Computed properties of Li4SnSiS6 (Cm)

This crystal was derived from Cu2SiS3 (Cmc21) by replacing 50% of the Si by Sn in an ordered pattern, then replacing Cu by Li.

How was it computed?
We optimised the atoms and lattice with plane-wave r2SCAN in our DFT code, keeping the symmetry. We then ran G0W0@r2SCAN (VASP) on the result. For comparison we relaxed it with PBEsol (our DFT code).

Computing times, on virtual CPUs of a shared AMD EPYC server
Method | k-points | One run
r2SCAN (our DFT code) | 5×5×4 | 95 s on 1 CPU
PBEsol (our DFT code) | 5×5×4 | 53 s on 1 CPU
r2SCAN+SOC (our DFT code) | 5×5×4 | 95 s on 2 CPUs
HSE06 (our DFT code) | 3×3×3 | 93 s on 1 CPU
HISS (our DFT code) | 3×3×3 | 94 s on 1 CPU
G0W0@r2SCAN (VASP) | 3×3×2 | not given
evGW0@r2SCAN (VASP) | 2×2×2 | not given
One run is the wall time to compute the 12-atom cell from scratch, at fixed geometry with those k-points, plus any analysis of its bands, orbitals and charges, which differs between methods. Semilocal runs correct the energies, forces and stresses of HSE06 (our DFT code) and HISS (our DFT code) for a coarse k-mesh, and a single run's time leaves them out.

The G0W0@r2SCAN k-mesh misses a band edge, which was reached by a step of 0.11 eV along the r2SCAN bands. The formation energy's elemental references include the S8 molecule.

Where are the atoms?
data_Li4SnSiS6
_symmetry_space_group_name_H-M 'Cm'
_symmetry_Int_Tables_number 8
_cell_length_a 6.829
_cell_length_b 11.858
_cell_length_c 6.214
_cell_angle_alpha 90
_cell_angle_beta 90.62
_cell_angle_gamma 90
loop_
_atom_site_label
_atom_site_fract_x
_atom_site_fract_y
_atom_site_fract_z
Sn1 0.3347 0 0.474
Si1 0.6724 0 0.9737
S1 0.3628 0 0.8758
S2 0.6695 0 0.33
S3 0.1767 0.168 0.3775
S4 0.3072 0.3514 0.8764
Li1 0.1526 0.1727 0.9896
Li2 0.3438 0.336 0.4913

What does the calculation predict?
Method | Band gap (eV) | Formation energy (eV/atom) | Volume per atom (Å³) | Mean static permittivity
r2SCAN | 2.77 | −1.146 | 20.97 | n/a
G0W0@r2SCAN | 4.35 | n/a | n/a | n/a
PBEsol | 2.31 | −1.001 | 20.57 | 7.5

In r2SCAN the gap is indirect; the valence edge is mainly S p; the conduction edge is mainly S p and Sn s. The self-consistent evGW0@r2SCAN in the program VASP gives a band gap of 4.57 eV.

What is known of its stability?
At 0 K, r2SCAN finds no imaginary vibration at the zone centre.